Relaxed structures: In5AlAs3Sb3

In In5AlAs3Sb3, every Sb atom was replaced by P or Bi. Each began in the structure of In5AlAs3Sb3, and the atoms and the lattice relaxed within its symmetry.

In5AlAs3Sb3 (P3m1), relaxed in vdW-DF3-opt2 (Quantum ESPRESSO):
{"group": "P3m1", "cell": {"a": 4.451, "c": 21.796}, "sites": [["Al", "1b", "1/3", "2/3", 0.046], ["As", "1a", 0, 0, 0.4988], ["As", "1b", "1/3", "2/3", 0.1595], ["As", "1c", "2/3", "1/3", 0.8382], ["In", "1a", 0, 0, 0.377], ["In", "1a", 0, 0, 0.8766], ["In", "1b", "1/3", "2/3", 0.537], ["In", "1c", "2/3", "1/3", 0.1978], ["In", "1c", "2/3", "1/3", 0.7165], ["Sb", "1a", 0, 0, 0.0074], ["Sb", "1b", "1/3", "2/3", 0.6673], ["Sb", "1c", "2/3", "1/3", 0.3279]]}

In5AlAs3Sb3 (P3m1), relaxed in r2SCAN+rVV10 (our DFT code):
{"group": "P3m1", "cell": {"a": 4.414, "c": 21.63}, "sites": [["Al", "1b", "1/3", "2/3", 0.0463], ["As", "1a", 0, 0, 0.4989], ["As", "1b", "1/3", "2/3", 0.1597], ["As", "1c", "2/3", "1/3", 0.8381], ["In", "1a", 0, 0, 0.3774], ["In", "1a", 0, 0, 0.8762], ["In", "1b", "1/3", "2/3", 0.5368], ["In", "1c", "2/3", "1/3", 0.1978], ["In", "1c", "2/3", "1/3", 0.7166], ["Sb", "1a", 0, 0, 0.0071], ["Sb", "1b", "1/3", "2/3", 0.6671], ["Sb", "1c", "2/3", "1/3", 0.328]]}

In5AlAs3Sb3 (P3m1), relaxed in LDA (CP2K):
{"group": "P3m1", "cell": {"a": 4.382, "c": 21.45}, "sites": [["Al", "1b", "1/3", "2/3", 0.0461], ["As", "1a", 0, 0, 0.4989], ["As", "1b", "1/3", "2/3", 0.1598], ["As", "1c", "2/3", "1/3", 0.838], ["In", "1a", 0, 0, 0.3771], ["In", "1a", 0, 0, 0.8763], ["In", "1b", "1/3", "2/3", 0.537], ["In", "1c", "2/3", "1/3", 0.198], ["In", "1c", "2/3", "1/3", 0.7163], ["Sb", "1a", 0, 0, 0.0071], ["Sb", "1b", "1/3", "2/3", 0.6672], ["Sb", "1c", "2/3", "1/3", 0.3281]]}

In5AlAs3P3 (P3m1), relaxed in r2SCAN (our DFT code):
{"group": "P3m1", "cell": {"a": 4.193, "c": 20.601}, "sites": [["Al", "1b", "1/3", "2/3", 0.0399], ["As", "1a", 0, 0, 0.4977], ["As", "1b", "1/3", "2/3", 0.1587], ["As", "1c", "2/3", "1/3", 0.8369], ["In", "1a", 0, 0, 0.3698], ["In", "1a", 0, 0, 0.8835], ["In", "1b", "1/3", "2/3", 0.5441], ["In", "1c", "2/3", "1/3", 0.205], ["In", "1c", "2/3", "1/3", 0.709], ["P", "1a", 0, 0, 0.0084], ["P", "1b", "1/3", "2/3", 0.6681], ["P", "1c", "2/3", "1/3", 0.3289]]}

In5AlAs3P3 (P3m1), relaxed in PBEsol (our DFT code):
{"group": "P3m1", "cell": {"a": 4.178, "c": 20.512}, "sites": [["Al", "1b", "1/3", "2/3", 0.0395], ["As", "1a", 0, 0, 0.4977], ["As", "1b", "1/3", "2/3", 0.1587], ["As", "1c", "2/3", "1/3", 0.8369], ["In", "1a", 0, 0, 0.3697], ["In", "1a", 0, 0, 0.8836], ["In", "1b", "1/3", "2/3", 0.5442], ["In", "1c", "2/3", "1/3", 0.2052], ["In", "1c", "2/3", "1/3", 0.7089], ["P", "1a", 0, 0, 0.0085], ["P", "1b", "1/3", "2/3", 0.6682], ["P", "1c", "2/3", "1/3", 0.329]]}

In5AlAs3P3 (P3m1), relaxed in vdW-DF3-opt2 (Quantum ESPRESSO):
{"group": "P3m1", "cell": {"a": 4.208, "c": 20.68}, "sites": [["Al", "1b", "1/3", "2/3", 0.0395], ["As", "1a", 0, 0, 0.4976], ["As", "1b", "1/3", "2/3", 0.1585], ["As", "1c", "2/3", "1/3", 0.837], ["In", "1a", 0, 0, 0.3695], ["In", "1a", 0, 0, 0.8839], ["In", "1b", "1/3", "2/3", 0.5443], ["In", "1c", "2/3", "1/3", 0.2051], ["In", "1c", "2/3", "1/3", 0.709], ["P", "1a", 0, 0, 0.0087], ["P", "1b", "1/3", "2/3", 0.6681], ["P", "1c", "2/3", "1/3", 0.3288]]}

In5AlAs3P3 (P3m1), relaxed in r2SCAN+rVV10 (our DFT code):
{"group": "P3m1", "cell": {"a": 4.177, "c": 20.529}, "sites": [["Al", "1b", "1/3", "2/3", 0.0398], ["As", "1a", 0, 0, 0.4977], ["As", "1b", "1/3", "2/3", 0.1587], ["As", "1c", "2/3", "1/3", 0.8368], ["In", "1a", 0, 0, 0.3699], ["In", "1a", 0, 0, 0.8835], ["In", "1b", "1/3", "2/3", 0.5441], ["In", "1c", "2/3", "1/3", 0.2051], ["In", "1c", "2/3", "1/3", 0.709], ["P", "1a", 0, 0, 0.0084], ["P", "1b", "1/3", "2/3", 0.6681], ["P", "1c", "2/3", "1/3", 0.3289]]}

In5AlAs3P3 (P3m1), relaxed in LDA (CP2K):
{"group": "P3m1", "cell": {"a": 4.151, "c": 20.379}, "sites": [["Al", "1b", "1/3", "2/3", 0.0396], ["As", "1a", 0, 0, 0.4977], ["As", "1b", "1/3", "2/3", 0.1587], ["As", "1c", "2/3", "1/3", 0.8369], ["In", "1a", 0, 0, 0.3697], ["In", "1a", 0, 0, 0.8836], ["In", "1b", "1/3", "2/3", 0.5442], ["In", "1c", "2/3", "1/3", 0.2052], ["In", "1c", "2/3", "1/3", 0.709], ["P", "1a", 0, 0, 0.0085], ["P", "1b", "1/3", "2/3", 0.6681], ["P", "1c", "2/3", "1/3", 0.329]]}

In5AlAs3Bi3 (P3m1), relaxed in PBEsol (our DFT code):
{"group": "P3m1", "cell": {"a": 4.479, "c": 22.011}, "sites": [["Al", "1b", "1/3", "2/3", 0.048], ["As", "1a", 0, 0, 0.4995], ["As", "1b", "1/3", "2/3", 0.16], ["As", "1c", "2/3", "1/3", 0.8391], ["Bi", "1a", 0, 0, 0.0065], ["Bi", "1b", "1/3", "2/3", 0.6664], ["Bi", "1c", "2/3", "1/3", 0.327], ["In", "1a", 0, 0, 0.3798], ["In", "1a", 0, 0, 0.8744], ["In", "1b", "1/3", "2/3", 0.5345], ["In", "1c", "2/3", "1/3", 0.1951], ["In", "1c", "2/3", "1/3", 0.7196]]}

In5AlAs3Bi3 (P3m1), relaxed in vdW-DF3-opt2 (Quantum ESPRESSO):
{"group": "P3m1", "cell": {"a": 4.517, "c": 22.2}, "sites": [["Al", "1b", "1/3", "2/3", 0.0478], ["As", "1a", 0, 0, 0.4994], ["As", "1b", "1/3", "2/3", 0.1595], ["As", "1c", "2/3", "1/3", 0.8392], ["Bi", "1a", 0, 0, 0.0068], ["Bi", "1b", "1/3", "2/3", 0.6666], ["Bi", "1c", "2/3", "1/3", 0.3268], ["In", "1a", 0, 0, 0.3795], ["In", "1a", 0, 0, 0.8749], ["In", "1b", "1/3", "2/3", 0.5348], ["In", "1c", "2/3", "1/3", 0.1951], ["In", "1c", "2/3", "1/3", 0.7196]]}

In5AlAs3Bi3 (P3m1), relaxed in r2SCAN+rVV10 (our DFT code):
{"group": "P3m1", "cell": {"a": 4.475, "c": 21.995}, "sites": [["Al", "1b", "1/3", "2/3", 0.048], ["As", "1a", 0, 0, 0.4994], ["As", "1b", "1/3", "2/3", 0.1597], ["As", "1c", "2/3", "1/3", 0.8389], ["Bi", "1a", 0, 0, 0.0066], ["Bi", "1b", "1/3", "2/3", 0.6663], ["Bi", "1c", "2/3", "1/3", 0.3273], ["In", "1a", 0, 0, 0.3797], ["In", "1a", 0, 0, 0.8746], ["In", "1b", "1/3", "2/3", 0.5345], ["In", "1c", "2/3", "1/3", 0.1957], ["In", "1c", "2/3", "1/3", 0.7193]]}

In5AlAs3Bi3 (P3m1), relaxed in LDA (CP2K):
{"group": "P3m1", "cell": {"a": 4.44, "c": 21.778}, "sites": [["Al", "1b", "1/3", "2/3", 0.0476], ["As", "1a", 0, 0, 0.4994], ["As", "1b", "1/3", "2/3", 0.1597], ["As", "1c", "2/3", "1/3", 0.8389], ["Bi", "1a", 0, 0, 0.0067], ["Bi", "1b", "1/3", "2/3", 0.6666], ["Bi", "1c", "2/3", "1/3", 0.3275], ["In", "1a", 0, 0, 0.3793], ["In", "1a", 0, 0, 0.8747], ["In", "1b", "1/3", "2/3", 0.5348], ["In", "1c", "2/3", "1/3", 0.196], ["In", "1c", "2/3", "1/3", 0.7188]]}

In5AlAs3Bi3 (P3m1), held on the lattice of In5AlAs3Sb3, relaxed in r2SCAN (our DFT code):
{"group": "P3m1", "cell": {"a": 4.435, "c": 21.725}, "sites": [["Al", "1b", "1/3", "2/3", 0.0478], ["As", "1a", 0, 0, 0.4997], ["As", "1b", "1/3", "2/3", 0.1597], ["As", "1c", "2/3", "1/3", 0.8394], ["Bi", "1a", 0, 0, 0.0068], ["Bi", "1b", "1/3", "2/3", 0.6663], ["Bi", "1c", "2/3", "1/3", 0.327], ["In", "1a", 0, 0, 0.3797], ["In", "1a", 0, 0, 0.8747], ["In", "1b", "1/3", "2/3", 0.5344], ["In", "1c", "2/3", "1/3", 0.1953], ["In", "1c", "2/3", "1/3", 0.7195]]}

In5AlAs3Bi3 (P3m1), held on the lattice of In5AlAs3Sb3, relaxed in PBEsol (our DFT code):
{"group": "P3m1", "cell": {"a": 4.416, "c": 21.621}, "sites": [["Al", "1b", "1/3", "2/3", 0.0477], ["As", "1a", 0, 0, 0.5], ["As", "1b", "1/3", "2/3", 0.1602], ["As", "1c", "2/3", "1/3", 0.8397], ["Bi", "1a", 0, 0, 0.0065], ["Bi", "1b", "1/3", "2/3", 0.6662], ["Bi", "1c", "2/3", "1/3", 0.3267], ["In", "1a", 0, 0, 0.3798], ["In", "1a", 0, 0, 0.8744], ["In", "1b", "1/3", "2/3", 0.5343], ["In", "1c", "2/3", "1/3", 0.1949], ["In", "1c", "2/3", "1/3", 0.7197]]}

In5AlAs3Bi3 (P3m1), held on the lattice of In5AlAs3Sb3, relaxed in vdW-DF3-opt2 (Quantum ESPRESSO):
{"group": "P3m1", "cell": {"a": 4.451, "c": 21.796}, "sites": [["Al", "1b", "1/3", "2/3", 0.0475], ["As", "1a", 0, 0, 0.4998], ["As", "1b", "1/3", "2/3", 0.1597], ["As", "1c", "2/3", "1/3", 0.8398], ["Bi", "1a", 0, 0, 0.0068], ["Bi", "1b", "1/3", "2/3", 0.6664], ["Bi", "1c", "2/3", "1/3", 0.3265], ["In", "1a", 0, 0, 0.3795], ["In", "1a", 0, 0, 0.8748], ["In", "1b", "1/3", "2/3", 0.5345], ["In", "1c", "2/3", "1/3", 0.1948], ["In", "1c", "2/3", "1/3", 0.7198]]}

In5AlAs3Bi3 (P3m1), held on the lattice of In5AlAs3Sb3, relaxed in r2SCAN+rVV10 (our DFT code):
{"group": "P3m1", "cell": {"a": 4.414, "c": 21.631}, "sites": [["Al", "1b", "1/3", "2/3", 0.0477], ["As", "1a", 0, 0, 0.4999], ["As", "1b", "1/3", "2/3", 0.1599], ["As", "1c", "2/3", "1/3", 0.8395], ["Bi", "1a", 0, 0, 0.0066], ["Bi", "1b", "1/3", "2/3", 0.6661], ["Bi", "1c", "2/3", "1/3", 0.3269], ["In", "1a", 0, 0, 0.3798], ["In", "1a", 0, 0, 0.8746], ["In", "1b", "1/3", "2/3", 0.5343], ["In", "1c", "2/3", "1/3", 0.1953], ["In", "1c", "2/3", "1/3", 0.7195]]}

In5AlAs3Bi3 (P3m1), held on the lattice of In5AlAs3Sb3, relaxed in LDA (CP2K):
{"group": "P3m1", "cell": {"a": 4.382, "c": 21.451}, "sites": [["Al", "1b", "1/3", "2/3", 0.0473], ["As", "1a", 0, 0, 0.4998], ["As", "1b", "1/3", "2/3", 0.1598], ["As", "1c", "2/3", "1/3", 0.8394], ["Bi", "1a", 0, 0, 0.0067], ["Bi", "1b", "1/3", "2/3", 0.6664], ["Bi", "1c", "2/3", "1/3", 0.3271], ["In", "1a", 0, 0, 0.3794], ["In", "1a", 0, 0, 0.8747], ["In", "1b", "1/3", "2/3", 0.5347], ["In", "1c", "2/3", "1/3", 0.1956], ["In", "1c", "2/3", "1/3", 0.7191]]}
